Relaxed structures: BiSbSeTe2

One point defect at a time was put into BiSbSeTe2: Bi-on-Se antisite (3-fold site); Sb-on-Bi antisite (next to 4 Se and 2 Te). The perfect cell has 30 atoms. Its lattice was held, and the atoms relaxed.

BiSbSeTe2 (P1), relaxed in PBEsol (VASP):
30
Lattice="7.3288 -4.2452 0.0554 -2.3653 4.2452 9.9178 -7.3288 -8.4904 -0.0554" pbc="T T T"
Te -0.058 -8.491 0.023
Se -3.656 -6.369 0.014
Te -0.058 -4.245 0.023
Se 3.673 -6.369 0.069
Te 7.271 -4.245 0.078
Se 3.673 -2.124 0.069
Bi -4.868 -8.496 1.808
Bi 2.461 -8.496 1.863
Bi 2.461 -4.251 1.863
Sb -1.189 -10.615 2.037
Sb -1.189 -6.37 2.037
Sb -1.189 -2.124 2.037
Se -6.162 -6.373 3.329
Se 1.167 -6.373 3.385
Se 1.167 -2.127 3.385
Te -2.404 -8.492 3.739
Te -2.404 -4.247 3.739
Te 4.925 -4.247 3.794
Te -7.157 -4.243 6.142
Te 0.172 -4.243 6.197
Te 0.172 0.002 6.197
Te -3.67 -6.363 6.351
Te -3.67 -2.118 6.351
Te 3.659 -2.118 6.406
Bi -1.058 -6.365 8.01
Sb -4.891 -4.24 8.026
Bi -1.058 -2.12 8.01
Bi -1.058 2.125 8.01
Sb 2.438 -4.24 8.081
Sb 2.438 0.005 8.081

A neutral Bi-on-Se antisite (3-fold site) in BiSbSeTe2 (P1), 30-atom cell, relaxed in PBEsol (VASP):
30
Lattice="7.3288 -4.2452 0.0554 -2.3653 4.2452 9.9178 -7.3288 -8.4904 -0.0554" pbc="T T T"
Se -3.644 -6.373 0.038
Te -0.052 -8.502 0.051
Te 7.261 -4.237 0.061
Bi 2.455 -4.239 1.794
Bi -4.847 -8.491 1.857
Bi 2.495 -8.466 1.915
Sb -1.197 -6.357 2.004
Sb -1.183 -2.102 2.001
Sb -1.189 -10.628 2.144
Se 1.177 -6.332 3.354
Se 1.159 -2.147 3.356
Te -2.431 -8.502 3.744
Te -2.383 -4.21 3.727
Bi -6.048 -6.377 3.767
Te 4.878 -4.276 3.774
Te -7.158 -4.211 6.144
Te 0.15 -4.266 6.186
Te 0.151 -0.025 6.163
Te -3.614 -6.331 6.346
Te 3.628 -2.15 6.348
Te -3.686 -2.133 6.332
Bi -1.052 -6.353 8.049
Sb -4.876 -4.26 8.035
Sb 2.434 -4.233 8.025
Bi -1.082 -2.152 8
Bi -1.079 2.123 7.975
Sb 2.41 0.004 8.108
Se 1.281 2.051 9.822
Se 1.336 -2.045 9.878
Te -2.452 -0.015 9.908

A neutral Sb-on-Bi antisite (next to 4 Se and 2 Te) in BiSbSeTe2 (P1), 30-atom cell, relaxed in PBEsol (VASP):
30
Lattice="7.3288 -4.2452 0.0554 -2.3653 4.2452 9.9178 -7.3288 -8.4904 -0.0554" pbc="T T T"
Te -0.058 -8.497 0.02
Se -3.669 -6.388 0.019
Te -0.055 -4.244 0.03
Se 3.676 -6.366 0.09
Te 7.301 -4.241 0.089
Se 3.67 -2.11 0.09
Sb -4.89 -8.489 1.785
Bi 2.463 -8.511 1.863
Bi 2.463 -4.242 1.869
Sb -1.204 -10.623 2.022
Sb -1.202 -6.376 2.033
Sb -1.179 -2.108 2.037
Se -6.136 -6.444 3.288
Se 1.157 -6.382 3.381
Se 1.207 -2.047 3.353
Te -2.47 -8.498 3.703
Te -2.395 -4.242 3.737
Te 4.926 -4.243 3.799
Te -7.165 -4.252 6.125
Te 0.182 -4.233 6.196
Te 0.185 -0.001 6.214
Te -3.671 -6.367 6.355
Te -3.667 -2.116 6.358
Te 3.654 -2.116 6.431
Bi -1.053 -6.365 7.999
Sb -4.896 -4.242 8.021
Bi -1.056 -2.12 8.017
Sb -4.894 -0.004 8.044
Bi -1.059 2.124 8.01
Sb 2.442 0.02 8.118
